Relaxed structures: C34H30N4S2

Hydrostatic pressure was applied to C34H30N4S2. The atoms and the lattice relaxed at each pressure.

C34H30N4S2 (P-1), relaxed in LDA (CP2K):
{"group": "P-1", "cell": {"a": 4.334, "b": 8.914, "c": 16.572, "alpha": 105.45, "beta": 90.59, "gamma": 90.27}, "sites": [["C", "2i", 0.0196, 0.3001, 0.9446], ["C", "2i", 0.0197, 0.1893, 0.0706], ["C", "2i", 0.0278, 0.8399, 0.4994], ["C", "2i", 0.0299, 0.0903, 0.1997], ["C", "2i", 0.16, 0.1146, 0.5579], ["C", "2i", 0.1894, 0.9559, 0.5571], ["C", "2i", 0.2086, 0.2395, 0.0062], ["C", "2i", 0.2163, 0.127, 0.13], ["C", "2i", 0.2171, 0.3536, 0.8828], ["C", "2i", 0.221, 0.0419, 0.2625], ["C", "2i", 0.2243, 0.4668, 0.6112], ["C", "2i", 0.2797, 0.8956, 0.2707], ["C", "2i", 0.356, 0.2075, 0.6257], ["C", "2i", 0.3847, 0.367, 0.6493], ["C", "2i", 0.4033, 0.9513, 0.6234], ["C", "2i", 0.4176, 0.5547, 0.285], ["C", "2i", 0.4934, 0.8988, 0.3359], ["H", "2i", 0.0466, 0.7189, 0.5019], ["H", "2i", 0.0809, 0.4077, 0.8416], ["H", "2i", 0.1033, 0.8052, 0.7695], ["H", "2i", 0.1127, 0.7103, 0.8929], ["H", "2i", 0.1265, 0.6037, 0.0207], ["H", "2i", 0.143, 0.0018, 0.8263], ["H", "2i", 0.1459, 0.7904, 0.0886], ["H", "2i", 0.1539, 0.8986, 0.9606], ["H", "2i", 0.1675, 0.7917, 0.231], ["H", "2i", 0.341, 0.022, 0.0955], ["H", "2i", 0.3493, 0.2567, 0.8431], ["H", "2i", 0.3528, 0.1417, 0.9715], ["H", "2i", 0.3766, 0.3297, 0.0387], ["H", "2i", 0.3896, 0.4414, 0.9149], ["H", "2i", 0.3958, 0.214, 0.1578], ["N", "2i", 0.1031, 0.5594, 0.5841], ["N", "2i", 0.253, 0.4845, 0.2323], ["S", "2i", 0.4282, 0.1828, 0.3361]]}

C34H30N4S2 (P-1), at 2 GPa, relaxed in rVV10 (our DFT code):
{"group": "P-1", "cell": {"a": 4.165, "b": 8.862, "c": 16.743, "alpha": 75.44, "beta": 89.67, "gamma": 87.98}, "sites": [["C", "2i", 0.0084, 0.8104, 0.0702], ["C", "2i", 0.009, 0.9112, 0.1996], ["C", "2i", 0.0189, 0.6976, 0.9434], ["C", "2i", 0.0432, 0.1628, 0.4962], ["C", "2i", 0.1573, 0.882, 0.5597], ["C", "2i", 0.2, 0.0445, 0.5558], ["C", "2i", 0.2047, 0.9593, 0.2628], ["C", "2i", 0.2108, 0.8744, 0.1291], ["C", "2i", 0.2124, 0.758, 0.0054], ["C", "2i", 0.2243, 0.5274, 0.6123], ["C", "2i", 0.2314, 0.6389, 0.8822], ["C", "2i", 0.2741, 0.1077, 0.2688], ["C", "2i", 0.3527, 0.7878, 0.6282], ["C", "2i", 0.3847, 0.6262, 0.6524], ["C", "2i", 0.4126, 0.4543, 0.2818], ["C", "2i", 0.414, 0.0489, 0.6222], ["C", "2i", 0.4908, 0.104, 0.3342], ["H", "2i", 0.075, 0.284, 0.496], ["H", "2i", 0.0923, 0.586, 0.8415], ["H", "2i", 0.1197, 0.1945, 0.7709], ["H", "2i", 0.1242, 0.2894, 0.8939], ["H", "2i", 0.1332, 0.3963, 0.0232], ["H", "2i", 0.1491, 0.2096, 0.0899], ["H", "2i", 0.1678, 0.2123, 0.2281], ["H", "2i", 0.1729, 0.1009, 0.9603], ["H", "2i", 0.1743, 0.9967, 0.8252], ["H", "2i", 0.3319, 0.9799, 0.0955], ["H", "2i", 0.3593, 0.8548, 0.9717], ["H", "2i", 0.3672, 0.7346, 0.8438], ["H", "2i", 0.3851, 0.666, 0.0374], ["H", "2i", 0.4004, 0.7875, 0.1559], ["H", "2i", 0.4093, 0.5497, 0.9139], ["N", "2i", 0.0978, 0.4393, 0.5827], ["N", "2i", 0.2413, 0.5253, 0.2298], ["S", "2i", 0.4035, 0.8148, 0.3392]]}

C34H30N4S2 (P-1), at 4 GPa, relaxed in LDA (CP2K):
{"group": "P-1", "cell": {"a": 3.924, "b": 8.604, "c": 16.176, "alpha": 105.26, "beta": 90.52, "gamma": 92.36}, "sites": [["C", "2i", 0.0058, 0.3682, 0.0594], ["C", "2i", 0.0148, 0.8792, 0.0662], ["C", "2i", 0.0254, 0.1134, 0.1964], ["C", "2i", 0.0431, 0.3384, 0.5055], ["C", "2i", 0.1653, 0.5593, 0.4391], ["C", "2i", 0.1744, 0.7757, 0.7395], ["C", "2i", 0.1903, 0.9945, 0.8758], ["C", "2i", 0.2027, 0.241, 0.9994], ["C", "2i", 0.2093, 0.3974, 0.4443], ["C", "2i", 0.2316, 0.4923, 0.1209], ["C", "2i", 0.2485, 0.6184, 0.734], ["C", "2i", 0.2554, 0.8701, 0.3915], ["C", "2i", 0.3666, 0.5869, 0.37], ["C", "2i", 0.3856, 0.2511, 0.7194], ["C", "2i", 0.4066, 0.7297, 0.3471], ["C", "2i", 0.4279, 0.3265, 0.3768], ["C", "2i", 0.4734, 0.5599, 0.668], ["H", "2i", 0.0741, 0.2135, 0.5065], ["H", "2i", 0.0895, 0.5933, 0.1592], ["H", "2i", 0.1344, 0.5502, 0.7754], ["H", "2i", 0.1527, 0.8149, 0.1058], ["H", "2i", 0.1555, 0.573, 0.9782], ["H", "2i", 0.1627, 0.0339, 0.2273], ["H", "2i", 0.1769, 0.6894, 0.9054], ["H", "2i", 0.2116, 0.9366, 0.0348], ["H", "2i", 0.222, 0.1833, 0.1714], ["H", "2i", 0.3187, 0.9215, 0.9123], ["H", "2i", 0.3564, 0.1782, 0.0369], ["H", "2i", 0.3707, 0.4384, 0.1651], ["H", "2i", 0.3922, 0.299, 0.9659], ["H", "2i", 0.3937, 0.0551, 0.848], ["H", "2i", 0.4286, 0.5464, 0.0878], ["N", "2i", 0.1409, 0.9928, 0.4252], ["N", "2i", 0.2051, 0.2266, 0.7718], ["S", "2i", 0.3762, 0.8482, 0.6619]]}
